Crystal record: GeC3O8 (C2)

This crystal was modelled from SiO2 (P41212) by replacing 75% of the Si by Ge in an ordered pattern, then replacing Ge by C, then replacing Si by Ge.

Structure relaxed by PBEsol in a DFT program. Also run on that structure: the hybrid HSE06. Relaxed separately: the machine-learned potential SevenNet-l3i5+D3(BJ).

Computing times, on virtual CPUs of a shared Intel Xeon (Granite Rapids) server
Method | k-points | One run
PBEsol | 6×6×5 | 71 s on 1 CPU
r2SCAN | 6×6×5 | 41 s on 1 CPU
HSE06 | 4×4×3 | 4.2 min on 1 CPU
SevenNet-l3i5+D3(BJ) | n/a | 1.6 s on 1 CPU
One run is the wall time to compute the 12-atom cell from scratch, at fixed geometry with those k-points, plus any analysis of its bands, orbitals and charges, which differs between methods.

The formation energy's elemental references include diamond-cubic C.

The crystal is monoclinic (C2). Its primitive cell in fractional coordinates:
a, b, c = 4.173, 4.173, 6.102 Å; α, β, γ = 90.19°, 89.81°, 90.11°
O 0.8458 0.7578 0.3106
O 0.15 0.2215 0.7351
O 0.7578 0.8458 0.6894
O 0.2666 0.7107 0.0748
O 0.2215 0.15 0.2649
O 0.3455 0.7079 0.4597
O 0.7107 0.2666 0.9252
O 0.7079 0.3455 0.5403
C 0.6839 0.6839 0.5
C 0.8263 0.1866 0.7187
C 0.1866 0.8263 0.2813
Ge 0.2973 0.2973 0

Property | Method and value
Band gap (eV) | PBEsol gives 4.17, HSE06 gives 6.31
Formation energy (eV/atom) | PBEsol gives −1.132, SevenNet-l3i5+D3(BJ) gives −1.045
Volume per atom (Å³) | PBEsol gives 8.86, SevenNet-l3i5+D3(BJ) gives 9.15
Bulk modulus (GPa) | SevenNet-l3i5+D3(BJ) gives 85
Harmonic-mean electron mass (m_e) | PBEsol gives 0.881
Harmonic-mean hole mass (m_e) | PBEsol gives 2.08

In PBEsol the gap is direct; the valence edge is mainly O p; the conduction edge is mainly Ge s and O p.

At 0 K, SevenNet-l3i5+D3(BJ) finds no imaginary vibration in a supercell of 48 atoms.